Computed properties of BiTeF (P4/nmm)

This crystal was modelled from LaTeF (P4/nmm; itself made from LaSF by substitution) by replacing La by Y, then replacing Y by Bi.

PBE: plane-wave DFT (VASP), gave the structure
PET-MAD-S 1.6: machine-learned potential, relaxed for itself

Computing times, on virtual CPUs of a shared server
Method | k-points | One run
PBE (VASP) | 9×9×5 | 3.1 min on 2 CPUs
PET-MAD-S 1.6 | n/a | under 1 s on 1 CPU
One run is the wall time to compute the 6-atom cell from scratch, at fixed geometry with those k-points, plus any analysis of its bands, orbitals and charges, which differs between methods.

A machine-learned potential finds that this structure, once disturbed, distorts and gains at least 58 meV per atom.

{"space_group": "P4/nmm (No. 129, origin choice 1)", "abc_angstrom": [4.297, 4.297, 7.474], "angles": [90, 90, 90], "sites": [["F", "2a", 0, 0, 0], ["Te", "2c", 0, 0.5, 0.3595], ["Bi", "2c", 0.5, 0, 0.2171]]}

Property | Method and value
Formation energy (eV/atom) | PBE gives −1.049, PET-MAD-S 1.6 gives −1.142
Volume per atom (Å³) | PBE gives 23.00, PET-MAD-S 1.6 gives 22.38
Highest TO phonon at Γ (cm⁻¹) | PBE gives 179, PET-MAD-S 1.6 gives 184

At 0 K, PBE finds it unstable, with imaginary vibration at the zone centre (down to 79i cm⁻¹).